Relaxed structures: SnSi7Ge8

Biaxial strain was applied to SnSi7Ge8 in the (100) plane. Positive strain is tensile. Indices refer to the conventional cell of the ordered crystal (Pm). On the cubic axes of the simpler crystal in which Si and Sn aren't told apart, (100) is of the type {311}. The atoms and the rest of the lattice relaxed, so that the only stress is the imposed one.

SnSi7Ge8 (Pm), -2% biaxial strain in the (100) plane, relaxed in PBEsol (VASP):
{"group": "Pm", "cell": {"a": 6.943, "b": 3.888, "c": 12.888, "beta": 99.26}, "sites": [["Ge", "1a", 0.2118, 0, 0.5723], ["Ge", "1a", 0.4361, 0, 0.3114], ["Ge", "1a", 0.686, 0, 0.0594], ["Ge", "1a", 0.9379, 0, 0.8118], ["Ge", "1b", 0.1889, 0.5, 0.0601], ["Ge", "1b", 0.4401, 0.5, 0.8163], ["Ge", "1b", 0.6721, 0.5, 0.5671], ["Ge", "1b", 0.9335, 0.5, 0.2982], ["Si", "1a", 0.2549, 0, 0.7567], ["Si", "1a", 0.5002, 0, 0.5002], ["Si", "1a", 0.7442, 0, 0.2453], ["Si", "1a", 0.9994, 0, 0.0001], ["Si", "1b", 0.25, 0.5, 0.247], ["Si", "1b", 0.4997, 0.5, 0.001], ["Si", "1b", 0.7471, 0.5, 0.7533], ["Sn", "1b", 0.9982, 0.5, 0.4997]]}

SnSi7Ge8 (Pm), -1% biaxial strain in the (100) plane, relaxed in PBEsol (VASP):
{"group": "Pm", "cell": {"a": 6.901, "b": 3.928, "c": 13.019, "beta": 99.65}, "sites": [["Ge", "1a", 0.21, 0, 0.5721], ["Ge", "1a", 0.4362, 0, 0.3121], ["Ge", "1a", 0.6854, 0, 0.0596], ["Ge", "1a", 0.9379, 0, 0.8122], ["Ge", "1b", 0.189, 0.5, 0.0605], ["Ge", "1b", 0.4395, 0.5, 0.8162], ["Ge", "1b", 0.6717, 0.5, 0.5672], ["Ge", "1b", 0.933, 0.5, 0.2986], ["Si", "1a", 0.2551, 0, 0.7559], ["Si", "1a", 0.5002, 0, 0.5007], ["Si", "1a", 0.7442, 0, 0.2449], ["Si", "1a", 0.9998, 0, 0.9999], ["Si", "1b", 0.2509, 0.5, 0.2471], ["Si", "1b", 0.5002, 0.5, 0.0005], ["Si", "1b", 0.7479, 0.5, 0.753], ["Sn", "1b", 0.999, 0.5, 0.4994]]}

SnSi7Ge8 (Pm), +1% biaxial strain in the (100) plane, relaxed in PBEsol (VASP):
{"group": "Pm", "cell": {"a": 6.831, "b": 4.007, "c": 13.282, "beta": 100.47}, "sites": [["Ge", "1a", 0.2086, 0, 0.5727], ["Ge", "1a", 0.4362, 0, 0.3127], ["Ge", "1a", 0.6846, 0, 0.06], ["Ge", "1a", 0.9372, 0, 0.8129], ["Ge", "1b", 0.1886, 0.5, 0.0609], ["Ge", "1b", 0.4389, 0.5, 0.8165], ["Ge", "1b", 0.6712, 0.5, 0.5674], ["Ge", "1b", 0.9327, 0.5, 0.2989], ["Si", "1a", 0.0003, 0, 0.9996], ["Si", "1a", 0.2556, 0, 0.7555], ["Si", "1a", 0.5003, 0, 0.501], ["Si", "1a", 0.7448, 0, 0.2444], ["Si", "1b", 0.2522, 0.5, 0.2466], ["Si", "1b", 0.5006, 0.5, 0.9997], ["Si", "1b", 0.7483, 0.5, 0.7525], ["Sn", "1b", 0.9999, 0.5, 0.4986]]}

SnSi7Ge8 (Pm), +2% biaxial strain in the (100) plane, relaxed in PBEsol (VASP):
{"group": "Pm", "cell": {"a": 6.797, "b": 4.047, "c": 13.414, "beta": 100.9}, "sites": [["Ge", "1a", 0.208, 0, 0.573], ["Ge", "1a", 0.4363, 0, 0.313], ["Ge", "1a", 0.6843, 0, 0.0601], ["Ge", "1a", 0.9367, 0, 0.8132], ["Ge", "1b", 0.1885, 0.5, 0.0611], ["Ge", "1b", 0.4383, 0.5, 0.8165], ["Ge", "1b", 0.671, 0.5, 0.5676], ["Ge", "1b", 0.9326, 0.5, 0.2989], ["Si", "1a", 0.0006, 0, 0.9996], ["Si", "1a", 0.2555, 0, 0.7553], ["Si", "1a", 0.5005, 0, 0.5012], ["Si", "1a", 0.745, 0, 0.2441], ["Si", "1b", 0.2529, 0.5, 0.2464], ["Si", "1b", 0.5009, 0.5, 0.9994], ["Si", "1b", 0.7482, 0.5, 0.7523], ["Sn", "1b", 0.0005, 0.5, 0.4982]]}

SnSi7Ge8 (Pm), +2% biaxial strain in the (100) plane, other dimensions held, relaxed in PBEsol (VASP):
{"group": "Pm", "cell": {"a": 6.869, "b": 4.047, "c": 13.414, "beta": 100.25}, "sites": [["Ge", "1a", 0.2081, 0, 0.5727], ["Ge", "1a", 0.4359, 0, 0.3128], ["Ge", "1a", 0.6843, 0, 0.06], ["Ge", "1a", 0.9371, 0, 0.813], ["Ge", "1b", 0.1884, 0.5, 0.061], ["Ge", "1b", 0.4388, 0.5, 0.8165], ["Ge", "1b", 0.6713, 0.5, 0.5675], ["Ge", "1b", 0.9324, 0.5, 0.2991], ["Si", "1a", 0.0005, 0, 0.9996], ["Si", "1a", 0.2558, 0, 0.7553], ["Si", "1a", 0.5005, 0, 0.5012], ["Si", "1a", 0.745, 0, 0.2442], ["Si", "1b", 0.2521, 0.5, 0.2465], ["Si", "1b", 0.5007, 0.5, 0.9995], ["Si", "1b", 0.7485, 0.5, 0.7524], ["Sn", "1b", 0.0007, 0.5, 0.4987]]}
